Relaxed structures: Li4ScNbN4

A uniaxial stress strained Li4ScNbN4 along [100]. Positive strain is tensile. Indices refer to the conventional cell of the ordered crystal (P2/m). On the hexagonal axes of the simpler crystal in which Sc and Nb aren't told apart, [100] is of the type <0001>. The atoms and the rest of the lattice relaxed, so that the only stress is the imposed one.

Li4ScNbN4 (P2/m), -1% uniaxial strain along [100], relaxed in PBEsol (VASP):
{"group": "P2/m", "cell": {"a": 5.333, "b": 3.173, "c": 5.503, "beta": 90.24}, "sites": [["Li", "2m", 0.3771, 0, 0.6648], ["Li", "2n", 0.3787, 0.5, 0.1664], ["N", "2m", 0.2214, 0, 0.3189], ["N", "2n", 0.2179, 0.5, 0.8441], ["Nb", "1a", 0, 0, 0], ["Sc", "1f", 0, 0.5, 0.5]]}

Li4ScNbN4 (P2/m), -2% uniaxial strain along [100], relaxed in PBEsol (VASP):
{"group": "P2/m", "cell": {"a": 5.279, "b": 3.177, "c": 5.512, "beta": 90.23}, "sites": [["Li", "2m", 0.3783, 0, 0.6648], ["Li", "2n", 0.3801, 0.5, 0.1665], ["N", "2m", 0.2223, 0, 0.3189], ["N", "2n", 0.219, 0.5, 0.8442], ["Nb", "1a", 0, 0, 0], ["Sc", "1f", 0, 0.5, 0.5]]}

Li4ScNbN4 (P2/m), -3% uniaxial strain along [100], relaxed in PBEsol (VASP):
{"group": "P2/m", "cell": {"a": 5.225, "b": 3.182, "c": 5.521, "beta": 90.22}, "sites": [["Li", "2m", 0.3793, 0, 0.6647], ["Li", "2n", 0.3812, 0.5, 0.1666], ["N", "2m", 0.223, 0, 0.3189], ["N", "2n", 0.22, 0.5, 0.8442], ["Nb", "1a", 0, 0, 0], ["Sc", "1f", 0, 0.5, 0.5]]}

Li4ScNbN4 (P2/m), -3% uniaxial strain along [100], other dimensions held, relaxed in PBEsol (VASP):
{"group": "P2/m", "cell": {"a": 5.225, "b": 3.169, "c": 5.496, "beta": 90.24}, "sites": [["Li", "2m", 0.3794, 0, 0.6646], ["Li", "2n", 0.3816, 0.5, 0.1668], ["N", "2m", 0.2236, 0, 0.3193], ["N", "2n", 0.2204, 0.5, 0.8441], ["Nb", "1a", 0, 0, 0], ["Sc", "1f", 0, 0.5, 0.5]]}
